Tetragonal TaVSi4 from first principles

TaVSi4 was derived from VSi2 (P6422) by relaxing it anew from the MoSi2 type structure, then making a 1 + 1 superlattice of V and Ta (001) planes.

We optimised the atoms and lattice with plane-wave r2SCAN in VASP, keeping the symmetry. We then ran RPA@r2SCAN (VASP) on the result. For comparison we relaxed it with PBEsol (VASP) and the machine-learned potential MACE-MPA-0.

Computing times, on virtual CPUs of a shared Intel Xeon server
Method | k-points | One run
r2SCAN (VASP) | 12×12×5 | not given
r2SCAN (GPAW) | 12×12×5 | 4.3 min on 2 CPUs
PBEsol (VASP) | 12×12×5 | not given
LAK (VASP) | 12×12×5 | not given
rMS-RPBEl (VASP) | 12×12×5 | not given
RPA@r2SCAN (VASP) | n/a | not given
MACE-MPA-0 | n/a | under 1 s on 1 CPU
PBEsol+DMFT (w2dynamics) | 12×12×4 | not given
One run is the wall time to compute the 6-atom cell from scratch, at fixed geometry with those k-points, plus any analysis of its bands, orbitals and charges, which differs between methods. The RPA's time for a cell covers about twenty starts of its program, on the primitive cell and several k-meshes, which count as one run. DMFT's k-points and times are for primitive cells, which can have fewer atoms, and one run covers its bands and all the iterations of its loop.

The RPA's numerical error is about 5 meV per atom in a crystal with a clear gap and 15 in one without, or at times three times that, so it doesn't resolve smaller differences. The density of states is a broadened average over interpolated bands, and can be 20% or more from the value at the Fermi level itself.

data_TaVSi4
_symmetry_space_group_name_H-M 'P4/mmm'
_symmetry_Int_Tables_number 123
_cell_length_a 3.196
_cell_length_b 3.196
_cell_length_c 7.968
_cell_angle_alpha 90
_cell_angle_beta 90
_cell_angle_gamma 90
loop_
_atom_site_label
_atom_site_fract_x
_atom_site_fract_y
_atom_site_fract_z
Si1 0 0 0.3432
Si2 0.5 0.5 0.1797
Ta1 0 0 0
V1 0.5 0.5 0.5

Property | r2SCAN | PBEsol | RPA@r2SCAN | MACE-MPA-0
Formation energy (eV/atom) | −0.359 | −0.501 | −0.325 | −0.422
Volume per atom (Å³) | 13.57 | 13.49 | n/a | 13.57
Bulk modulus (GPa) | n/a | n/a | n/a | 203
Density of states within 0.4 eV of E_F (states/eV per atom) | 0.32 | 0.35 | n/a | n/a

It has no band gap in r2SCAN, and the states at the Fermi level are mainly V d and Ta d. Dynamical mean-field theory (PBEsol+DMFT in w2dynamics; U = 4.9 eV and J = 0.64 eV on V d) describes the paramagnet at 600 K. Such results depend on U and J. The paramagnet is a Fermi liquid. It has a mass enhancement of 1.1 and no large unscreened d moment.

At 0 K, MACE-MPA-0 finds no imaginary vibration in a supercell of 24 atoms.